Crystal record: MgHg4Zn2Se7 (Imm2)

This crystal was modelled from MgCd4Zn2Te7 (Imm2; itself made from CdTe by substitution) by replacing Cd by Hg, then replacing Te by Se.

Method
r2SCAN: meta-GGA DFT (VASP), gave the structure
HSE06: hybrid DFT (VASP), at the r2SCAN geometry
PBEsol: plane-wave DFT (VASP), relaxed for itself

Computing times, on virtual CPUs of a shared Intel Xeon server
Method | k-points | One run
r2SCAN (VASP) | 7×7×7 | 5.8 min on 16 CPUs
PBEsol (VASP) | 7×7×7 | 2.9 min on 8 CPUs
HSE06 (VASP) | 4×4×4 | 32 min on 16 CPUs
One run is the wall time to compute the 14-atom cell from scratch, at fixed geometry with those k-points, plus any analysis of its bands, orbitals and charges, which differs between methods.

Spin-orbit coupling is left out of the properties listed below, though the crystal holds Hg.

Structure
The crystal is orthorhombic (Imm2). Its primitive cell in extended XYZ format, in Å:
14
Lattice="0 0 4.2288 -4.2229 0 0 2.1114 -21.2003 2.1144" pbc="T T T"
Mg -2.111 -21.036 2.114
Zn -2.111 -9.107 2.114
Zn 0 -18.239 4.229
Hg -2.111 -2.919 2.114
Hg 0 -6.167 4.229
Hg 0 -12.048 4.229
Hg -2.111 -15.3 2.114
Se -2.111 -4.538 4.229
Se 0 -7.797 2.114
Se -2.111 -10.41 4.229
Se 0 -13.67 2.114
Se -2.111 -16.928 4.229
Se 0 -19.564 2.114
Se 0 -1.28 2.114

Mg has 4 Se at 2.56 to 2.57 Å; Zn has 4 Se at 2.48 to 2.50 Å; Hg has 4 Se at 2.66 to 2.67 Å.

Properties
Property | Method and value
Band gap (eV) | r2SCAN gives 0.26, HSE06 gives 0.75, PBEsol gives 0.00
Formation energy (eV/atom) | r2SCAN gives −0.571, PBEsol gives −0.460
Volume per atom (Å³) | r2SCAN gives 27.04, PBEsol gives 26.59

The r2SCAN gap is so narrow that the bands may be crossed or inverted.

Stability
At 0 K, the machine-learned potential SevenNet-l3i5+D3(BJ) finds a vibration that is very soft or unstable.